Relaxed structures from a DFT study of interstitial Ru in MoSi2 (P6222)

They can include metastable forms and reference structures, such as a clean host or a free molecule. Learned potentials proposed many of the starting structures, and made any amorphous part.

A periodic cell (Mo24RuSi48, charge +4), relaxed in DD-RSH-CAM:
73
Lattice="0 -7.9397 -6.5772 0 -7.9397 6.5772 -9.1679 0 -6.5772" pbc="T T T"
Si -8.007 -8.67 -11.014
Mo -8.891 -4.681 -9.947
Mo -8.017 -9.952 -8.802
Si -5.719 -8.615 -8.816
Si -8.052 -7.202 -8.839
Mo -5.71 -5.984 -8.817
Si -7.463 -4.388 -8.194
Si -6.849 -13.252 -6.671
Si -6.798 -10.63 -6.707
Si -9.136 -14.668 -6.636
Mo -9.14 -11.962 -6.575
Si -4.577 -9.261 -6.613
Mo -6.878 -7.974 -6.616
Mo -2.265 -7.968 -6.607
Si -4.543 -6.709 -6.625
Mo -4.574 -4.025 -6.599
Si -6.823 -2.664 -6.552
Si -9.162 -1.359 -6.612
Si -6.738 -5.494 -6.386
Ru -7.79 -14.215 -4.726
Si -1.562 -4.567 -4.701
Si -7.913 -10.926 -4.645
Si -5.661 -15.311 -4.452
Si -5.764 -12.615 -4.432
Si -3.41 -11.306 -4.425
Mo -1.144 -9.955 -4.408
Mo -5.696 -9.936 -4.447
Si -3.415 -8.622 -4.413
Si -8.037 -8.534 -4.389
Si -5.704 -7.346 -4.405
Si -1.09 -7.279 -4.388
Mo -8.034 -6.007 -4.386
Mo -3.488 -6.006 -4.401
Si -5.739 -4.654 -4.358
Si -8.019 -3.36 -4.404
Si -3.537 -3.32 -4.383
Mo -5.723 -2.032 -4.392
Si -3.388 -12.603 -2.254
Si -5.557 -11.231 -2.312
Si -3.453 -15.282 -2.237
Mo -1.129 -13.943 -2.235
Si -1.147 -11.292 -2.214
Mo -8.039 -9.977 -2.25
Mo -3.41 -9.979 -2.243
Si -5.693 -8.646 -2.242
Si -1.109 -8.612 -2.235
Si -3.496 -7.364 -2.204
Si -8.027 -7.334 -2.198
Mo -5.73 -5.999 -2.22
Si -8.007 -4.654 -2.22
Si -3.469 -4.67 -2.183
Si -5.74 -3.365 -2.224
Mo -3.442 -2.022 -2.201
Mo -1.278 -6.032 -2.13
Si -1.253 -3.266 -2.108
Si -2.349 -13.342 -0.153
Si -0.006 -9.269 -0.051
Mo -6.826 -8.092 -0.101
Si -2.291 -10.654 -0.041
Si -4.568 -9.303 -0.044
Mo -2.289 -8.026 -0.009
Si -4.57 -6.705 -0.033
Si -0.004 -6.666 -0.029
Si -2.324 -5.308 0.011
Mo -4.594 -4.018 -0.005
Mo -0.026 -3.991 0.013
Si -2.306 -2.694 0.021
Mo -1.122 -10.005 2.182
Si -3.434 -8.648 2.16
Si -1.145 -7.33 2.152
Mo -3.434 -6.01 2.164
Si -1.163 -4.657 2.182
Si -1.111 -8.619 4.355

A periodic cell (Mo24RuSi48), relaxed in DD-RSH-CAM:
73
Lattice="0 -7.9397 -6.5772 0 -7.9397 6.5772 -9.1679 0 -6.5772" pbc="T T T"
Si -8.059 -8.602 -10.956
Mo -8.034 -9.923 -8.78
Si -8.046 -7.29 -8.758
Si -7.998 -4.61 -8.777
Si -5.695 -8.637 -8.679
Mo -5.73 -5.955 -8.681
Si -7.262 -13.066 -6.884
Mo -4.488 -11.756 -6.627
Si -6.847 -10.564 -6.554
Si -9.145 -9.257 -6.565
Si -4.568 -9.262 -6.572
Mo -6.869 -7.955 -6.553
Mo -2.304 -7.937 -6.559
Si -9.151 -6.651 -6.57
Si -4.573 -6.649 -6.563
Si -6.885 -5.261 -6.563
Mo -9.156 -3.972 -6.558
Mo -4.589 -3.954 -6.553
Si -6.892 -2.647 -6.571
Ru -5.728 -13.881 -5.75
Si -8.018 -11.28 -4.397
Si -3.397 -11.246 -4.381
Mo -1.145 -9.923 -4.384
Si -8.042 -8.608 -4.369
Si -3.459 -8.624 -4.423
Si -5.727 -7.283 -4.365
Si -1.13 -7.291 -4.373
Mo -8.006 -5.968 -4.381
Mo -3.453 -5.939 -4.382
Si -5.734 -4.623 -4.361
Si -1.165 -4.625 -4.361
Si -8.001 -3.284 -4.426
Si -3.416 -3.303 -4.367
Mo -8.111 -13.94 -4.337
Mo -5.739 -9.9 -4.338
Mo -5.724 -2.005 -4.34
Si -5.79 -15.376 -4.163
Si -5.67 -12.401 -4.154
Si -3.34 -7.339 -2.35
Si -8.124 -4.564 -2.353
Si -3.465 -15.24 -2.202
Mo -1.133 -13.89 -2.17
Si -3.418 -12.562 -2.182
Si -1.211 -11.242 -2.188
Mo -8.062 -9.956 -2.224
Mo -3.427 -9.928 -2.203
Si -5.685 -8.593 -2.162
Si -1.084 -8.61 -2.187
Si -8.08 -7.315 -2.185
Mo -5.731 -5.956 -2.162
Mo -1.162 -5.958 -2.171
Si -3.389 -4.598 -2.182
Si -5.778 -3.318 -2.157
Si -1.156 -3.308 -2.201
Mo -3.4 -1.955 -2.227
Si -5.767 -11.211 -2.098
Si -4.225 -6.834 -0.295
Mo -6.967 -8.084 -0.057
Si -0.045 -14.641 0.015
Si -2.308 -13.198 0.006
Mo -0.067 -11.857 0.001
Si -2.31 -10.593 0.013
Si -4.612 -9.3 0.023
Mo -2.22 -7.993 0.001
Si -2.257 -5.217 0.013
Si -2.277 -2.637 -0.014
Si -0.013 -1.333 -0.015
Mo -1.147 -9.922 2.179
Si -3.442 -8.568 2.182
Si -1.127 -7.283 2.216
Mo -3.344 -5.915 2.241
Si -1.163 -4.62 2.203
Si -1.141 -8.603 4.378

A periodic cell (Mo24RuSi48, charge -3, net moment 1 μB), relaxed in DD-RSH-CAM:
73
Lattice="0 -7.9397 -6.5772 0 -7.9397 6.5772 -9.1679 0 -6.5772" pbc="T T T"
Si -7.993 -8.605 -10.936
Mo -7.936 -9.948 -8.733
Si -5.647 -8.576 -8.745
Si -8.06 -7.344 -8.744
Mo -5.758 -5.975 -8.744
Si -7.983 -4.656 -8.736
Si -9.054 -14.605 -6.571
Si -9.164 -9.325 -6.569
Si -4.574 -9.234 -6.564
Mo -6.849 -7.952 -6.582
Si -9.127 -6.679 -6.564
Si -4.536 -6.592 -6.568
Mo -9.15 -4.005 -6.565
Si -9.136 -1.313 -6.578
Si -6.832 -13.232 -6.535
Mo -9.003 -12.002 -6.454
Si -6.839 -10.644 -6.549
Mo -2.27 -7.983 -6.527
Si -6.859 -5.274 -6.549
Mo -4.694 -3.92 -6.454
Si -6.868 -2.688 -6.534
Mo -1.088 -9.936 -4.46
Si -5.714 -15.253 -4.361
Si -5.724 -12.561 -4.381
Si -7.948 -11.277 -4.355
Si -3.376 -11.242 -4.397
Mo -5.746 -9.913 -4.401
Si -8.001 -8.626 -4.391
Si -3.473 -8.59 -4.37
Si -5.703 -7.286 -4.393
Mo -7.963 -5.997 -4.399
Si -5.758 -4.637 -4.353
Si -7.984 -3.355 -4.379
Mo -7.957 -13.947 -4.333
Si -1.071 -7.334 -4.332
Mo -3.424 -5.994 -4.303
Si -1.099 -4.618 -4.319
Si -3.438 -3.359 -4.317
Mo -5.746 -1.967 -4.333
Si -3.761 -12.589 -2.428
Si -0.764 -11.272 -2.435
Mo -3.545 -9.849 -2.264
Si -3.385 -15.181 -2.159
Si -5.787 -11.222 -2.151
Mo -7.991 -9.953 -2.167
Si -1.154 -8.682 -2.158
Si -5.698 -8.59 -2.207
Si -8.01 -7.327 -2.207
Si -3.457 -7.327 -2.177
Mo -5.716 -5.968 -2.167
Mo -1.129 -5.985 -2.162
Si -3.389 -4.639 -2.153
Si -5.722 -3.325 -2.16
Si -1.15 -3.342 -2.155
Mo -3.413 -1.994 -2.16
Si -7.917 -4.698 -2.148
Ru -2.263 -11.922 -1.097
Si -4.649 -9.25 0.003
Mo -6.85 -7.96 0.013
Si -4.565 -6.665 0
Si -2.279 -5.279 0.007
Mo -4.549 -3.974 0.014
Si -2.257 -2.701 0.006
Mo -2.261 -7.929 0.053
Si -2.087 -13.519 0.278
Si -2.452 -10.333 0.283
Mo -3.462 -5.984 2.124
Si -3.465 -8.583 2.247
Si -1.064 -7.324 2.209
Si -1.164 -4.674 2.181
Mo -1.115 -9.919 2.276
Mo -0.997 -6.069 4.313
Si -1.081 -8.591 4.402

A periodic cell (Mo24RuSi48, charge -1, net moment 1 μB), relaxed in DD-RSH-CAM:
73
Lattice="0 -7.9397 -6.5772 0 -7.9397 6.5772 -9.1679 0 -6.5772" pbc="T T T"
Si -8.062 -8.595 -10.961
Mo -8.032 -9.927 -8.781
Si -8.048 -7.292 -8.755
Si -8.004 -4.61 -8.778
Si -5.697 -8.646 -8.676
Mo -5.731 -5.955 -8.678
Si -7.242 -13.079 -6.88
Mo -4.492 -11.75 -6.637
Si -6.847 -10.573 -6.554
Si -9.145 -9.26 -6.564
Si -4.565 -9.261 -6.574
Mo -6.87 -7.958 -6.553
Mo -2.301 -7.939 -6.561
Si -9.153 -6.654 -6.571
Si -4.572 -6.65 -6.566
Si -6.888 -5.259 -6.566
Mo -9.158 -3.97 -6.56
Mo -4.588 -3.95 -6.553
Si -6.894 -2.647 -6.575
Ru -5.73 -13.891 -5.703
Si -8.015 -11.282 -4.398
Si -3.396 -11.252 -4.384
Mo -1.146 -9.924 -4.386
Si -8.045 -8.604 -4.37
Si -3.458 -8.623 -4.424
Si -5.723 -7.281 -4.37
Si -1.132 -7.286 -4.372
Mo -8.016 -5.967 -4.391
Mo -3.444 -5.942 -4.393
Si -5.737 -4.626 -4.367
Si -1.161 -4.629 -4.36
Si -8.003 -3.287 -4.426
Si -3.413 -3.306 -4.369
Mo -8.124 -13.929 -4.318
Mo -5.735 -9.895 -4.344
Mo -5.728 -2.012 -4.347
Si -5.791 -15.395 -4.149
Si -5.668 -12.389 -4.148
Si -3.346 -7.341 -2.349
Si -8.118 -4.567 -2.348
Si -3.461 -15.242 -2.203
Mo -1.127 -13.889 -2.161
Si -3.416 -12.561 -2.178
Si -1.208 -11.242 -2.186
Mo -8.068 -9.961 -2.231
Mo -3.429 -9.925 -2.203
Si -5.692 -8.588 -2.164
Si -1.087 -8.609 -2.185
Si -8.073 -7.307 -2.186
Mo -5.732 -5.956 -2.194
Mo -1.169 -5.961 -2.161
Si -3.394 -4.607 -2.183
Si -5.772 -3.322 -2.162
Si -1.158 -3.31 -2.202
Mo -3.397 -1.952 -2.231
Si -5.766 -11.205 -2.098
Si -4.226 -6.791 -0.297
Mo -6.965 -8.094 -0.067
Si -0.029 -14.643 0.015
Si -2.305 -13.195 0.005
Mo -0.064 -11.858 0.002
Si -2.312 -10.589 0.014
Si -4.61 -9.28 0.023
Mo -2.224 -7.991 0.002
Si -2.265 -5.21 0.015
Si -2.281 -2.636 -0.018
Si -0.009 -1.334 -0.019
Mo -1.147 -9.923 2.175
Si -3.445 -8.568 2.181
Si -1.131 -7.281 2.216
Si -1.161 -4.625 2.207
Mo -3.335 -5.923 2.259
Si -1.138 -8.602 4.377

A periodic cell (Mo24RuSi48, charge +1, net moment 1 μB), relaxed in DD-RSH-CAM:
73
Lattice="0 -7.9397 -6.5772 0 -7.9397 6.5772 -9.1679 0 -6.5772" pbc="T T T"
Si -7.997 -8.699 -11.016
Mo -8.642 -4.706 -9.932
Mo -8.018 -9.935 -8.809
Si -5.724 -8.611 -8.809
Si -8.109 -7.172 -8.834
Mo -5.694 -5.969 -8.799
Si -7.415 -4.345 -8.093
Si -6.873 -13.233 -6.661
Si -6.822 -10.639 -6.704
Si -9.134 -14.631 -6.621
Si -4.579 -9.267 -6.623
Mo -6.884 -7.974 -6.612
Mo -2.26 -7.969 -6.611
Si -4.526 -6.71 -6.636
Mo -4.581 -4.007 -6.593
Si -6.82 -2.636 -6.535
Si -6.708 -5.527 -6.357
Ru -7.727 -14.306 -4.727
Si -7.997 -10.912 -4.675
Si -1.441 -4.622 -4.573
Mo -5.71 -9.927 -4.46
Si -5.64 -15.329 -4.448
Si -5.791 -12.629 -4.427
Si -3.422 -11.301 -4.435
Mo -1.152 -9.959 -4.412
Si -3.421 -8.607 -4.415
Si -8.052 -8.532 -4.399
Si -5.702 -7.345 -4.404
Si -1.07 -7.3 -4.389
Mo -8.046 -6.001 -4.381
Mo -3.488 -5.988 -4.435
Si -5.725 -4.643 -4.35
Si -8.027 -3.363 -4.402
Si -3.487 -3.337 -4.395
Mo -5.723 -2.035 -4.379
Si -5.55 -11.225 -2.347
Mo -8.023 -9.957 -2.26
Mo -3.421 -9.97 -2.251
Si -3.445 -15.277 -2.239
Mo -1.148 -13.951 -2.234
Si -3.391 -12.611 -2.241
Si -1.166 -11.283 -2.222
Si -5.695 -8.643 -2.247
Si -1.125 -8.601 -2.23
Si -8.044 -7.338 -2.198
Si -3.483 -7.332 -2.206
Mo -5.745 -5.996 -2.222
Si -3.46 -4.67 -2.191
Si -8.014 -4.646 -2.219
Si -5.744 -3.358 -2.224
Si -1.241 -3.379 -2.165
Mo -3.438 -2.018 -2.21
Mo -1.368 -6.042 -2.138
Si -2.316 -13.285 -0.103
Mo -0.032 -11.932 -0.067
Si -0.021 -9.258 -0.057
Mo -6.822 -8.113 -0.117
Si -2.299 -10.653 -0.032
Si -4.568 -9.304 -0.048
Mo -2.3 -8.034 0.006
Si -4.583 -6.716 -0.041
Si -0.025 -6.655 -0.045
Si -2.351 -5.309 0.006
Mo -4.614 -4.012 -0.016
Mo -0.056 -3.998 0.021
Si -2.295 -2.7 -0.009
Si 0.001 -1.353 -0.044
Mo -1.146 -9.976 2.171
Si -3.432 -8.658 2.165
Si -1.155 -7.332 2.152
Mo -3.443 -6.01 2.153
Si -1.178 -4.661 2.185
Si -1.116 -8.638 4.352

A periodic cell (Mo24RuSi48, charge +3, net moment 1 μB), relaxed in DD-RSH-CAM:
73
Lattice="0 -7.9397 -6.5772 0 -7.9397 6.5772 -9.1679 0 -6.5772" pbc="T T T"
Si -8.005 -8.678 -11.014
Mo -8.769 -4.673 -9.924
Mo -8.018 -9.948 -8.804
Si -5.724 -8.613 -8.814
Si -8.083 -7.183 -8.835
Mo -5.703 -5.978 -8.809
Si -7.411 -4.355 -8.136
Si -6.858 -13.25 -6.669
Si -6.805 -10.634 -6.705
Si -9.138 -14.656 -6.632
Mo -9.154 -11.952 -6.591
Si -4.578 -9.264 -6.618
Mo -6.879 -7.974 -6.616
Mo -2.263 -7.97 -6.609
Si -4.532 -6.71 -6.633
Mo -4.577 -4.018 -6.597
Si -9.165 -1.356 -6.619
Si -6.823 -2.644 -6.54
Si -6.721 -5.518 -6.367
Ru -7.776 -14.24 -4.724
Si -7.956 -10.899 -4.659
Si -1.498 -4.605 -4.627
Si -5.662 -15.314 -4.45
Mo -5.702 -9.931 -4.455
Si -5.779 -12.622 -4.433
Si -3.412 -11.306 -4.432
Mo -1.147 -9.959 -4.415
Si -3.42 -8.615 -4.415
Si -8.042 -8.525 -4.391
Si -5.703 -7.345 -4.406
Si -1.081 -7.292 -4.387
Mo -8.043 -6.002 -4.383
Mo -3.491 -5.997 -4.42
Si -5.734 -4.647 -4.354
Si -8.028 -3.361 -4.406
Si -3.51 -3.33 -4.393
Mo -5.726 -2.034 -4.387
Si -5.539 -11.227 -2.338
Mo -8.03 -9.962 -2.251
Si -3.449 -15.282 -2.24
Mo -1.137 -13.946 -2.233
Si -3.385 -12.609 -2.248
Si -1.154 -11.29 -2.22
Mo -3.411 -9.976 -2.249
Si -5.696 -8.645 -2.245
Si -1.117 -8.607 -2.232
Si -3.492 -7.351 -2.203
Si -8.036 -7.332 -2.198
Mo -5.739 -5.998 -2.221
Si -3.467 -4.67 -2.188
Si -8.012 -4.65 -2.217
Si -5.741 -3.362 -2.224
Mo -3.444 -2.02 -2.205
Mo -1.332 -6.041 -2.138
Si -1.26 -3.322 -2.136
Si -2.331 -13.316 -0.125
Si -0.012 -9.263 -0.054
Mo -6.828 -8.099 -0.111
Si -2.292 -10.655 -0.036
Si -4.568 -9.303 -0.045
Mo -2.295 -8.039 0.002
Si -4.578 -6.713 -0.035
Si -0.016 -6.663 -0.04
Si -2.34 -5.318 0.005
Mo -4.603 -4.017 -0.008
Mo -0.038 -4.001 -0.001
Si -2.302 -2.697 0.006
Mo -1.129 -9.993 2.173
Si -3.435 -8.655 2.163
Si -1.151 -7.334 2.152
Mo -3.437 -6.01 2.16
Si -1.17 -4.663 2.178
Si -1.115 -8.631 4.354
